Relaxed structures: GdPtHgCd

A uniaxial stress strained GdPtHgCd along [111]. Positive strain is tensile. The atoms and the rest of the lattice relaxed, so that the only stress is the imposed one.

GdPtHgCd (F-43m), +0.8% uniaxial strain along [111], spin-polarized, relaxed in PBE:
{"group": "R3m", "cell": {"a": 4.964, "c": 12.294}, "sites": [["Cd", "3a", 0, 0, 0.4994], ["Gd", "3a", 0, 0, 0.0003], ["Hg", "3a", 0, 0, 0.2487], ["Pt", "3a", 0, 0, 0.7516]]}

GdPtHgCd (F-43m), +1.6% uniaxial strain along [111], spin-polarized, relaxed in PBE:
{"group": "R3m", "cell": {"a": 4.948, "c": 12.392}, "sites": [["Cd", "3a", 0, 0, 0.5014], ["Gd", "3a", 0, 0, 0.9994], ["Hg", "3a", 0, 0, 0.7525], ["Pt", "3a", 0, 0, 0.2467]]}

GdPtHgCd (F-43m), +2.4% uniaxial strain along [111], spin-polarized, relaxed in PBE:
{"group": "R3m", "cell": {"a": 4.933, "c": 12.489}, "sites": [["Cd", "3a", 0, 0, 0.5024], ["Gd", "3a", 0, 0, 0.999], ["Hg", "3a", 0, 0, 0.7539], ["Pt", "3a", 0, 0, 0.2446]]}

GdPtHgCd (F-43m), +2.4% uniaxial strain along [111], other dimensions held, spin-polarized, relaxed in PBE:
{"group": "R3m", "cell": {"a": 4.979, "c": 12.489}, "sites": [["Cd", "3a", 0, 0, 0.4981], ["Gd", "3a", 0, 0, 0.0007], ["Hg", "3a", 0, 0, 0.2471], ["Pt", "3a", 0, 0, 0.7541]]}
